Relaxed structures: Al4AsSb3

One point defect at a time was put into Al4AsSb3: Sb-on-Al antisite; Sb-on-As antisite; Sb vacancy (site 2 of 2). The perfect cell has 32 atoms. Its lattice was held, and the atoms relaxed.

A neutral Sb-on-Al antisite in Al4AsSb3 (I-42m), 32-atom cell, relaxed in r2SCAN (VASP):
32
Lattice="6.0572 6.0572 0 -6.0572 6.0572 0 0 6.0572 12.0972" pbc="T T T"
As -3.005 3.052 0.012
As -3.025 9.089 0.036
Sb -6 6.115 0.107
Al 1.561 7.619 1.345
Al -1.581 4.476 1.469
Al -4.422 7.693 1.542
Al -1.585 10.53 1.461
Sb 2.945 6.048 2.945
Sb -0.009 9.003 2.945
Sb -0.018 3.034 3.06
Sb -3.023 6.039 3.06
Al 4.525 7.458 4.508
Al 1.401 10.583 4.508
Al 1.415 4.634 4.6
Al -1.424 7.472 4.6
As -0.306 11.809 5.719
Sb -3.005 9.11 6.035
Sb 3.038 9.096 6.037
As 0.022 6.08 6.056
Al 1.452 7.509 7.496
Al -1.46 10.655 7.508
Al 4.648 10.705 7.478
Sb 1.299 13.413 7.547
Sb 0.051 9.123 9.059
Sb -2.992 12.165 9.059
Sb 3.242 12.09 9.238
Sb -0.025 15.357 9.238
Al -1.474 7.731 10.726
Al 1.643 10.519 10.654
Al -4.384 10.64 10.726
Al -1.596 13.757 10.654
Sb -0.025 12.089 12.026

A neutral Sb-on-Al antisite in Al4AsSb3 (I-42m), 32-atom cell, relaxed in PBEsol (VASP):
32
Lattice="6.0471 6.0471 0 -6.0471 6.0471 0 0 6.0471 12.0746" pbc="T T T"
As -3.002 3.045 0.01
As -3.024 9.071 0.04
Sb -5.994 6.1 0.105
Al 1.558 7.605 1.341
Al -1.578 4.469 1.463
Al -4.418 7.676 1.543
Al -1.582 10.512 1.455
Sb 2.947 6.039 2.941
Sb -0.008 8.994 2.941
Sb -0.017 3.034 3.055
Sb -3.013 6.03 3.055
Al 4.519 7.456 4.502
Al 1.409 10.566 4.502
Al 1.421 4.628 4.592
Al -1.419 7.468 4.592
As -0.285 11.809 5.739
As 0.024 6.071 6.04
Sb -2.994 9.1 6.022
Sb 3.029 9.076 6.027
Al 4.636 10.683 7.448
Al 1.445 7.492 7.482
Al -1.459 10.635 7.514
Sb 1.292 13.386 7.522
Sb 0.052 9.102 9.046
Sb -2.992 12.146 9.046
Sb 3.237 12.057 9.211
Sb -0.038 15.331 9.211
Al 1.64 10.499 10.635
Al -1.595 13.735 10.635
Al -1.475 7.713 10.703
Al -4.382 10.619 10.703
Sb -0.027 12.067 12.001

A neutral Sb-on-As antisite in Al4AsSb3 (I-42m), 32-atom cell, relaxed in r2SCAN (VASP):
{"group": "I-4m2", "cell": {"a": 8.566, "c": 24.194}, "sites": [["Al", "8i", 0, 0.2355, 0.5598], ["Al", "8i", 0, 0.2492, 0.064], ["Al", "8i", 0, 0.2601, 0.3081], ["Al", "8i", 0, 0.2653, 0.8107], ["As", "2b", 0, 0, 0.5], ["As", "2c", 0, 0.5, 0.25], ["As", "2d", 0, 0.5, 0.75], ["Sb", "2a", 0, 0, 0], ["Sb", "4e", 0, 0, 0.2474], ["Sb", "4f", 0, 0.5, 0.5003], ["Sb", "16j", 0.2464, 0.247, 0.6263]]}

A neutral Sb-on-As antisite in Al4AsSb3 (I-42m), 32-atom cell, relaxed in PBEsol (VASP):
{"group": "I-4m2", "cell": {"a": 8.552, "c": 24.149}, "sites": [["Al", "8i", 0, 0.2356, 0.5598], ["Al", "8i", 0, 0.2492, 0.0641], ["Al", "8i", 0, 0.2598, 0.308], ["Al", "8i", 0, 0.2653, 0.8108], ["As", "2b", 0, 0, 0.5], ["As", "2c", 0, 0.5, 0.25], ["As", "2d", 0, 0.5, 0.75], ["Sb", "2a", 0, 0, 0], ["Sb", "4e", 0, 0, 0.2471], ["Sb", "4f", 0, 0.5, 0.5003], ["Sb", "16j", 0.2462, 0.2468, 0.6263]]}

A neutral Sb vacancy (site 2 of 2) in Al4AsSb3 (I-42m), 32-atom cell, relaxed in r2SCAN (VASP):
{"group": "F222", "cell": {"a": 12.114, "b": 12.114, "c": 24.194}, "sites": [["Al", "16k", 0.113, 0.1233, 0.8114], ["Al", "16k", 0.125, 0.1314, 0.5638], ["Al", "16k", 0.1347, 0.1327, 0.0593], ["Al", "16k", 0.139, 0.115, 0.2991], ["As", "8g", 0, 0, 0.2477], ["As", "8h", 0.25, 0.25, 0.5045], ["Sb", "4a", 0, 0, 0], ["Sb", "4b", 0, 0, 0.5], ["Sb", "4d", 0.25, 0.25, 0.75], ["Sb", "16k", 0.0167, 0.2434, 0.3701], ["Sb", "16k", 0.2469, 0.0019, 0.8739]]}

A neutral Sb vacancy (site 2 of 2) in Al4AsSb3 (I-42m), 32-atom cell, relaxed in PBEsol (VASP):
{"group": "F222", "cell": {"a": 12.094, "b": 12.094, "c": 24.149}, "sites": [["Al", "16k", 0.1094, 0.1257, 0.8118], ["Al", "16k", 0.1217, 0.1318, 0.5656], ["Al", "16k", 0.1361, 0.1331, 0.059], ["Al", "16k", 0.1508, 0.1136, 0.2943], ["As", "8g", 0, 0, 0.2481], ["As", "8h", 0.25, 0.25, 0.5066], ["Sb", "4a", 0, 0, 0], ["Sb", "4b", 0, 0, 0.5], ["Sb", "4d", 0.25, 0.25, 0.75], ["Sb", "16k", 0.025, 0.2396, 0.3681], ["Sb", "16k", 0.2451, 0.004, 0.8737]]}
